Relaxed structures: HfO2

Films of HfO2 with (010) faces were cut to different thicknesses. Each has the bulk's composition, and bare surfaces. The in-plane lattice was held at the bulk's, and all atoms relaxed.

The (010) surface of HfO2 (P21/c), 10.4 Å film, relaxed in PBEsol (Quantum ESPRESSO):
24
Lattice="5.2574 0.0001 0 -0.8521 5.0236 0 0 0 22.9351" pbc="T T F"
Hf 1.024 3.581 6.794
O 2.751 4.467 6.847
O -0.392 2.331 7.555
O 2.107 2.272 7.757
O 0.118 4.76 7.994
Hf 3.564 3.608 8.562
Hf 0.815 1.442 9.159
O 4.309 0.362 9.634
O 2.251 2.801 10.149
O -0.396 2.807 10.229
O 1.696 0.36 10.652
Hf 3.468 1.387 11.221
Hf 0.938 3.637 11.714
O 2.71 4.664 12.283
O 4.802 2.216 12.706
O 2.154 2.222 12.786
O 0.097 4.662 13.301
Hf 3.59 3.582 13.776
Hf 0.841 1.416 14.373
O 4.287 0.264 14.941
O 2.298 2.752 15.178
O 4.797 2.693 15.38
O 1.655 0.557 16.088
Hf 3.381 1.443 16.141
